Relaxed structures: FeSi

One point defect at a time was put into FeSi: Si vacancy; Fe vacancy; Si-on-Fe antisite. The perfect cell has 32 atoms. Its lattice was held, and the atoms relaxed.

A neutral Si vacancy in FeSi (P213), 32-atom cell, spin-polarized, relaxed in PBEsol (VASP):
{"group": "R3", "cell": {"a": 12.462, "c": 7.631}, "sites": [["Fe", "3a", 0, 0, 0.1405], ["Fe", "9b", 0.0001, 0.4994, 0.1385], ["Fe", "9b", 0.0447, 0.7028, 0.9552], ["Fe", "9b", 0.0476, 0.2064, 0.9539], ["Fe", "9b", 0.1251, 0.0097, 0.6235], ["Fe", "9b", 0.1583, 0.4536, 0.9544], ["Si", "9b", 0.0217, 0.3868, 0.3863], ["Si", "9b", 0.0226, 0.8865, 0.3832], ["Si", "9b", 0.0306, 0.8135, 0.7237], ["Si", "9b", 0.1664, 0.8326, 0.1756], ["Si", "9b", 0.1911, 0.1405, 0.0451]]}

A neutral Fe vacancy in FeSi (P213), 32-atom cell, spin-polarized, relaxed in PBEsol (VASP):
{"group": "R3", "cell": {"a": 12.462, "c": 7.631}, "sites": [["Fe", "9b", 0.0456, 0.7053, 0.954], ["Fe", "9b", 0.0467, 0.202, 0.9471], ["Fe", "9b", 0.1258, 0.0077, 0.6226], ["Fe", "9b", 0.1589, 0.4547, 0.9584], ["Fe", "9b", 0.1662, 0.3338, 0.4701], ["Si", "3a", 0, 0, 0.866], ["Si", "9b", 0.0031, 0.5006, 0.8406], ["Si", "9b", 0.0194, 0.3852, 0.3858], ["Si", "9b", 0.0225, 0.8861, 0.3838], ["Si", "9b", 0.0303, 0.8094, 0.717], ["Si", "9b", 0.1879, 0.1383, 0.0528]]}

A neutral Si-on-Fe antisite in FeSi (P213), 32-atom cell, spin-polarized, relaxed in PBEsol (VASP):
{"group": "R3", "cell": {"a": 12.462, "c": 7.631}, "sites": [["Fe", "9b", 0.0469, 0.199, 0.952], ["Fe", "9b", 0.0473, 0.7014, 0.9507], ["Fe", "9b", 0.1308, 0.0088, 0.6214], ["Fe", "9b", 0.164, 0.3355, 0.4702], ["Fe", "9b", 0.1673, 0.4654, 0.95], ["Si", "3a", 0, 0, 0.1571], ["Si", "3a", 0, 0, 0.8374], ["Si", "9b", 0.0004, 0.4985, 0.8373], ["Si", "9b", 0.0185, 0.3841, 0.3873], ["Si", "9b", 0.0223, 0.8779, 0.4017], ["Si", "9b", 0.0293, 0.8104, 0.721], ["Si", "9b", 0.1831, 0.7223, 0.7101]]}
